Rb2BiSbAl2O7 (P3m1)

Rb2BiSbAl2O7 was modelled from Rb2Sb2Al2O7 (P-3m1) by replacing 50% of the Sb by Bi in an ordered pattern.

VASP relaxed the cell in PBE, with PBE PAW potentials (O, Al, Rb_sv, Sb, Bi_d), a 520 eV cutoff, Gaussian smearing of 0.02 eV. That geometry also served for the hybrid PBE0@PBE (GPAW) and r2SCAN (VASP). A copy was also relaxed with the machine-learned potential SevenNet-0.

Computing times, on virtual CPUs of a shared server
Method | k-points | One run
PBE (VASP) | 5×5×3 | not given
r2SCAN (VASP) | 5×5×3 | not given
PBE0@PBE (GPAW) | 3×3×2 | 4.7 min on 4 CPUs
SevenNet-0 | n/a | under 1 s on 1 CPU
One run is the wall time to compute the 13-atom cell from scratch, at fixed geometry with those k-points, plus any analysis of its bands, orbitals and charges, which differs between methods.

The PBE0@PBE k-mesh misses a band edge, which was reached by a step of 0.15 eV along the PBE bands. Spin-orbit coupling is left out of the properties listed below, though the crystal holds Bi.

The crystal is trigonal (P3m1). Its primitive cell in fractional coordinates:
a, b, c = 5.799, 5.799, 8.601 Å; α, β, γ = 90°, 90°, 120°
O 0.3335 0.1668 0.7244
O 0.1647 0.8353 0.2817
O 0.8332 0.1668 0.7244
O 0.8332 0.6665 0.7244
O 0.6706 0.8353 0.2817
O 0 0 0.0023
O 0.1647 0.3294 0.2817
Al 0 0 0.8007
Al 0 0 0.2052
Rb 0.6667 0.3333 0.4015
Rb 0.3333 0.6667 0.5837
Bi 0.3333 0.6667 0.1414
Sb 0.6667 0.3333 0.8469

Property | Method and value
Band gap (eV) | PBE gives 3.26, PBE0@PBE gives 5.31, r2SCAN gives 3.66
Formation energy (eV/atom) | PBE gives −2.107, SevenNet-0 gives −2.131
Volume per atom (Å³) | PBE gives 19.27, SevenNet-0 gives 19.25
Bulk modulus (GPa) | SevenNet-0 gives 39
Harmonic-mean electron mass (m_e) | PBE gives 0.759

In PBE the gap is indirect; the valence edge is mainly O p.

At 0 K, SevenNet-0 finds no imaginary vibration in a supercell of 52 atoms.